Computed properties of CsRbAg6Te2S2 (Cm)

This crystal was modelled from RbAg3Te2 (P-3m1) by replacing 50% of the Rb by Cs in an ordered pattern, then replacing 50% of the Te by S in an ordered pattern.

Method
Structure relaxed by HSE06 in our DFT code. Relaxed separately: r2SCAN (our DFT code) and the hybrid HISS+SOC (our DFT code).

Computing times, on virtual CPUs of a shared AMD EPYC server
Method | k-points | One run
HSE06 (our DFT code) | 3×3×3 | 3.1 min on 2 CPUs
r2SCAN (our DFT code) | 5×5×5 | 2.9 min on 2 CPUs
LAK (VASP) | 5×5×5 | not given
mBEEF (VASP) | 5×5×5 | not given
HISS+SOC (our DFT code) | 3×3×3 | 6.1 min on 16 CPUs
One run is the wall time to compute the 12-atom cell from scratch, at fixed geometry with those k-points, plus any analysis of its bands, orbitals and charges, which differs between methods. Semilocal runs correct the energies, forces and stresses of HSE06 (our DFT code) and HISS+SOC (our DFT code) for a coarse k-mesh, and a single run's time leaves them out.

The formation energy's elemental references include the S8 molecule. HISS is a doubly range-separated hybrid on PBE, with exact exchange only at middle range. The HSE06 k-mesh is coarse, which can put its gap about 0.05 eV off.

Properties
Property | Method and value
Band gap (eV) | HSE06 gives 2.64, r2SCAN gives 1.91, HISS+SOC gives 2.70
Formation energy (eV/atom) | HSE06 gives −0.496, r2SCAN gives −0.474
Volume per atom (Å³) | HSE06 gives 36.23, r2SCAN gives 34.10, HISS+SOC gives 35.69
Bulk modulus (GPa) | HSE06 gives 9, r2SCAN gives 13

In HSE06 the gap is indirect. PBEsol in our DFT code disagrees on the formation energy, giving −0.344 eV/atom. Local-orbital PBEsol+D3(BJ) in the program SIESTA has no result, as its relaxation didn't settle in 14 steps.

Stability
At 0 K, PBEsol in our DFT code finds a vibration that is very soft or unstable. Its HSE06 energy of mixing from CsRbAg6Te4 and CsRbAg6S4 in the C2/m structure is +7 meV/atom.

Structure
Monoclinic, Cm (No. 8), with a = 17.238 Å, b = 6.052 Å, c = 10.476 Å, β = 127.3°
Cs 2a (0.0167, 0, 0.0178)
Rb 2a (0.5168, 0, 0.5144)
Ag 4b (0.2421, 0.253, 0.4921), 4b (0.2426, 0.248, 0.9909), 2a (0.7393, 0, 0.2438), 2a (0.2454, 0, 0.7450)
S 2a (0.6182, 0, 0.2903), 2a (0.1217, 0, 0.7842)
Te 2a (0.3879, 0, 0.7154), 2a (0.8847, 0, 0.2230)